Crystal record: Rb3Cr3Se5S (Cm)

This crystal was modelled from RbCrSe2 (R3m) by replacing 16.7% of the Se by S in an ordered pattern.

How was it computed?
We optimised the atoms and lattice with plane-wave HSE06 in our DFT code, keeping the symmetry. For comparison we relaxed it with r2SCAN (our DFT code) and the machine-learned potential MACE-MPA-0.

Computing times, on virtual CPUs of a shared AMD EPYC server
Method | k-points | One run
HSE06 (our DFT code) | 3×3×2 | 2.7 min on 2 CPUs
r2SCAN (our DFT code) | 5×5×4 | 3.9 min on 2 CPUs
MACE-MPA-0 | n/a | under 1 s on 1 CPU
PBEsol+DMFT (w2dynamics) | 6×6×4 | not given
One run is the wall time to compute the 12-atom cell from scratch, at fixed geometry with those k-points, plus any analysis of its bands, orbitals and charges, which differs between methods. Semilocal runs correct the energies, forces and stresses of HSE06 (our DFT code) for a coarse k-mesh, and a single run's time leaves them out. DMFT's k-points and times are for primitive cells, which can have fewer atoms, and one run covers its bands and all the iterations of its loop.

The formation energy's elemental references include the S8 molecule. The HSE06 k-mesh is coarse, which can put its gap about 0.05 eV off. Bulk Rb3Cr3Se5S was computed with parallel spins. At its relaxed geometry under PBEsol, the lower of two antiparallel starts ends within 15 meV per magnetic atom, so the true order is left open.

What does the calculation predict?
Band gap (eV): HSE06 gives 1.76, r2SCAN gives 1.37
Formation energy (eV/atom): HSE06 gives −1.072, r2SCAN gives −1.109, MACE-MPA-0 gives −0.802
Spin moment per atom (μB): HSE06 gives 0.75, r2SCAN gives 0.75
Volume per atom (Å³): HSE06 gives 24.32, r2SCAN gives 24.32, MACE-MPA-0 gives 24.68

Local-orbital LDA in the program SIESTA disagrees on the band gap, giving 0.76 eV. PBEsol in our DFT code disagrees on the band gap, giving 0.90 eV. Dynamical mean-field theory (PBEsol+DMFT in w2dynamics; U = 4.5 eV and J = 0.7 eV on Cr d; a static U of 3 eV on S p and 3 eV on Se p) describes the paramagnet at 600 K. Such results depend on U and J, and a gap is typically 0.6 eV off. The paramagnet is an insulator, whose states are 54% Cr d just below the gap and 54% just above. It has a gap of about 1.3 eV and unscreened d moments of up to 3.3 μB.

What is known of its stability?
At 0 K, HSE06 finds no imaginary vibration at the zone centre. Its HSE06 energy of mixing from RbCrSe2 and RbCrS2 in the R3m structure is +3 meV/atom.

Where are the atoms?
Monoclinic, Cm (No. 8), with a = 6.616 Å, b = 11.460 Å, c = 8.007 Å, β = 106.0°
Cr 2a (0.490, 0, 0.492), 4b (0.001, 0.1634, 0.492)
S 2a (0.111, 0, 0.334)
Se 4b (0.107, 0.3333, 0.321), 4b (0.391, 0.1681, 0.667), 2a (0.885, 0, 0.665)
Rb 4b (0.164, 0.1622, 0.004), 2a (0.676, 0, 0.004)